Relaxed structures: Ni3O4

In Ni3O4, one Ni atom in 12 (4-fold site) was replaced by Cr or Mn. All runs used one cell of 28 atoms, in which the atoms and the lattice relaxed.

Mn substituting for Ni (4-fold site) in Ni3O4 (Fd-3m), 1 in 12, spin-polarized, relaxed in PBEsol (Quantum ESPRESSO) (doubtful):
{"group": "P-4m2", "cell": {"a": 5.704, "c": 8.036}, "sites": [["Mn", "1a", 0, 0, 0], ["Ni", "1c", 0.5, 0.5, 0.5], ["Ni", "2g", 0, 0.5, 0.7498], ["Ni", "4j", 0, 0.2507, 0.3754], ["Ni", "4k", 0.2506, 0.5, 0.1258], ["O", "4j", 0, 0.2284, 0.6157], ["O", "4j", 0, 0.2695, 0.1345], ["O", "4k", 0.2298, 0.5, 0.3654], ["O", "4k", 0.2695, 0.5, 0.8859]]}
